Monoclinic Sc4SeTe5 from first principles

This crystal was modelled from Sb4SeTe5 (Cm; itself made from Sb2Te3 by substitution) by replacing Sb by Sc.

Method
The geometry is from rVV10 (420 eV cutoff) under symmetry constraints. Single-point runs followed with r2SCAN.

Computing times, on virtual CPUs of a shared Intel Xeon (Granite Rapids) server
Method | k-points | One run
rVV10 | 8×8×3 | 2.7 min on 4 CPUs
r2SCAN | 8×8×3 | 11 min on 1 CPU
One run is the wall time to compute the 10-atom cell from scratch, at fixed geometry with those k-points, plus any analysis of its bands, orbitals and charges, which differs between methods.

Spin-orbit coupling is left out of the properties listed below, though the crystal holds Te. In rVV10, the valence edge lies off the points of symmetry and was only roughly located, which at times puts the hole mass 10% or more off. The geometry comes from the rVV10 functional, which tends to make lattice constants too large, by up to about 3%.

Structure
The crystal is monoclinic (Cm). Its primitive cell in extended XYZ format, in Å:
10
Lattice="7.4577 -1.9504 -0.1627 7.4577 1.9504 -0.1627 -1.1685 0 10.1262" pbc="T T T"
Se 5.62 0 6.945
Sc 13.903 0 1.641
Sc -0.219 0 8.034
Sc 2.794 0 2.091
Sc 11.033 0 7.673
Te 11.811 0 3.45
Te 2.007 0 6.355
Te 8.135 0 3.071
Te 8.434 0 9.691
Te 5.216 0 0.054

Properties
Property | rVV10 | r2SCAN
Band gap (eV) | 0.40 | 0.64
Formation energy (eV/atom) | −1.096 | n/a
Volume per atom (Å³) | 29.38 | n/a
Harmonic-mean electron mass (m_e) | 0.663 | n/a
Harmonic-mean hole mass (m_e) | 0.45 | n/a

In rVV10 the gap is nearly direct; the valence edge is mainly Te p and Sc d; the conduction edge is mainly Sc d.